Relaxed structures: Cd2SSe

Biaxial strain was applied to Cd2SSe in the (0001) plane. Positive strain is tensile. Indices refer to the conventional cell of the ordered crystal (R3m). On the cubic axes of the simpler crystal in which S and Se aren't told apart, (0001) is of the type {111}. The atoms and the rest of the lattice relaxed, so that the only stress is the imposed one.

Cd2SSe (R3m), +2% biaxial strain in the (0001) plane, relaxed in PBEsol (GPAW):
{"group": "R3m", "cell": {"a": 4.285, "c": 20.256}, "sites": [["Cd", "3a", 0, 0, 0.5048], ["Cd", "3a", 0, 0, 0.9977], ["S", "3a", 0, 0, 0.873], ["Se", "3a", 0, 0, 0.3746]]}

Cd2SSe (R3m), +3% biaxial strain in the (0001) plane, relaxed in PBEsol (GPAW):
{"group": "R3m", "cell": {"a": 4.327, "c": 20.08}, "sites": [["Cd", "3a", 0, 0, 0.5053], ["Cd", "3a", 0, 0, 0.9984], ["S", "3a", 0, 0, 0.8724], ["Se", "3a", 0, 0, 0.3739]]}

Cd2SSe (R3m), +3% biaxial strain in the (0001) plane, other dimensions held, relaxed in PBEsol (GPAW):
{"group": "R3m", "cell": {"a": 4.327, "c": 20.62}, "sites": [["Cd", "3a", 0, 0, 0.5042], ["Cd", "3a", 0, 0, 0.9974], ["S", "3a", 0, 0, 0.8736], ["Se", "3a", 0, 0, 0.3748]]}
